Monoclinic ReW2MoS8 from first principles

ReW2MoS8 was built from W3MoS8 (Imm2; itself made from WS2 by substitution) by replacing 33.3% of the W by Re in an ordered pattern.

Method
We optimised the atoms and lattice with plane-wave PBE+D3(BJ) in VASP, keeping the symmetry.

Computing times, on virtual CPUs of a shared server
Method | k-points | One run
PBE+D3(BJ) (VASP) | 9×9×9 | 2.8 min on 16 CPUs
r2SCAN+rVV10 (VASP) | 9×9×9 | 8.6 min on 16 CPUs
One run is the wall time to compute the 12-atom cell from scratch, at fixed geometry with those k-points, plus any analysis of its bands, orbitals and charges, which differs between methods.

The density of states is a broadened average over interpolated bands, and can be 20% or more from the value at the Fermi level itself. The formation energy's elemental references include the S8 molecule.

Structure
The crystal is monoclinic (Cm). Its primitive cell in POSCAR format:
ReW2MoS8
1.0
0 0 -3.1426
5.4548 -0.0014 0
2.7306 -12.0788 1.5713
S Mo Re W
8 1 1 2
Direct
0.9349 0.3986 0.8698
0.6827 0.9851 0.3653
0.0652 0.2689 0.1304
0.8173 0.8498 0.6346
0.4349 0.8996 0.8698
0.187 0.4779 0.3739
0.5651 0.7682 0.1302
0.313 0.3518 0.6259
0.5001 0.1678 0.0002
0.75 0.6002 0.4999
0 0.666 0.9999
0.25 0.0661 0.5

Properties
Method | Formation energy (eV/atom) | Volume per atom (Å³) | Density of states within 0.4 eV of E_F (states/eV per atom)
PBE+D3(BJ) | −0.822 | 17.25 | 0.23

It has no band gap in PBE+D3(BJ), and the states at the Fermi level are mainly Re d, S p and W d.